KSbN2O8 (R-3)

KSbN2O8 was modelled from KSbP2O8 (R-3) by replacing P by N.

VASP relaxed the cell in PBE, with PBE PAW potentials (N, O, K_sv, Sb), a 520 eV cutoff, Gaussian smearing of 0.02 eV. That geometry also served for the hybrid HSE06@PBE (GPAW) and r2SCAN+rVV10 (VASP). A copy was also relaxed with the machine-learned potential PET-OMat-S.

Computing times, on virtual CPUs of a shared server
Method | k-points | One run
PBE (VASP) | 6×6×6 | not given
r2SCAN+rVV10 (VASP) | 6×6×6 | not given
HSE06@PBE (GPAW) | 3×3×3 | 4.9 min on 4 CPUs
PET-OMat-S | n/a | under 1 s on 1 CPU
One run is the wall time to compute the 12-atom cell from scratch, at fixed geometry with those k-points, plus any analysis of its bands, orbitals and charges, which differs between methods.

data_KSbN2O8
_symmetry_space_group_name_H-M 'R-3'
_symmetry_Int_Tables_number 148
_cell_length_a 4.618
_cell_length_b 4.618
_cell_length_c 24.11
_cell_angle_alpha 90
_cell_angle_beta 90
_cell_angle_gamma 120
loop_
_atom_site_label
_atom_site_fract_x
_atom_site_fract_y
_atom_site_fract_z
O1 0 0 0.2089
O2 0.0027 0.2982 0.2821
N1 0 0 0.2607
K1 0 0 0.5
Sb1 0 0 0

Sb has 6 O at 2.05 Å; N has 4 O at 1.25 to 1.46 Å.

Band gap (eV): PBE gives 2.18, HSE06@PBE gives 3.91, r2SCAN+rVV10 gives 2.59
Formation energy (eV/atom): PBE gives −0.482
Volume per atom (Å³): PBE gives 12.37, PET-OMat-S gives 12.32
Bulk modulus (GPa): PET-OMat-S gives 42
Harmonic-mean electron mass (m_e): PBE gives 0.839
Harmonic-mean hole mass (m_e): PBE gives 2.50
Highest TO phonon at Γ (cm⁻¹): PBE gives 1331, PET-OMat-S gives 1319

In PBE the gap is indirect; the valence edge is mainly O p; the conduction edge is mainly O p and Sb s.

At 0 K, PBE finds no imaginary vibration at the zone centre, though PET-OMat-S finds it unstable, with imaginary vibration at the zone centre (down to 41i cm⁻¹).